Trigonal Na6PBi from first principles

This crystal was modelled from Cs6SbBi (R-3m; itself made from Cs3Bi by substitution) by replacing Sb by P, then replacing Cs by K, then replacing K by Na.

The geometry is from PBEsol (VASP, 450 eV cutoff) under symmetry constraints. Single-point runs followed with SCAN (VASP). Values from the machine-learned potential MACE-MPA-0 follow a separate relaxation.

Computing times, on virtual CPUs of a shared server
Method | k-points | One run
PBEsol (VASP) | 6×6×6 | 95 s on 1 CPU
SCAN (VASP) | 6×6×6 | 6.1 min on 2 CPUs
MACE-MPA-0 | n/a | under 1 s on 1 CPU
One run is the wall time to compute the 8-atom cell from scratch, at fixed geometry with those k-points, plus any analysis of its bands, orbitals and charges, which differs between methods.

Spin-orbit coupling is left out of the properties listed below, though the crystal holds Bi. The formation energy's elemental references include orthorhombic P.

Property | Method and value
Band gap (eV) | PBEsol gives 0.00, SCAN gives 0.36
Formation energy (eV/atom) | PBEsol gives −0.312, MACE-MPA-0 gives −0.303
Volume per atom (Å³) | PBEsol gives 24.18, MACE-MPA-0 gives 24.95
Bulk modulus (GPa) | MACE-MPA-0 gives 22
Highest TO phonon at Γ (cm⁻¹) | PBEsol gives 213, MACE-MPA-0 gives 212

It has no band gap in PBEsol.

At 0 K, PBEsol finds no imaginary vibration at the zone centre, though local-orbital revPBE in the program SIESTA finds it unstable, with imaginary vibration at the zone centre (down to 54i cm⁻¹).

data_Na6PBi
_symmetry_space_group_name_H-M 'R-3m'
_symmetry_Int_Tables_number 166
_cell_length_a 5.157
_cell_length_b 5.157
_cell_length_c 25.192
_cell_angle_alpha 90
_cell_angle_beta 90
_cell_angle_gamma 120
loop_
_atom_site_label
_atom_site_fract_x
_atom_site_fract_y
_atom_site_fract_z
P1 0 0 0.5
Na1 0 0 0.3855
Na2 0 0 0.1333
Na3 0 0 0.2581
Bi1 0 0 0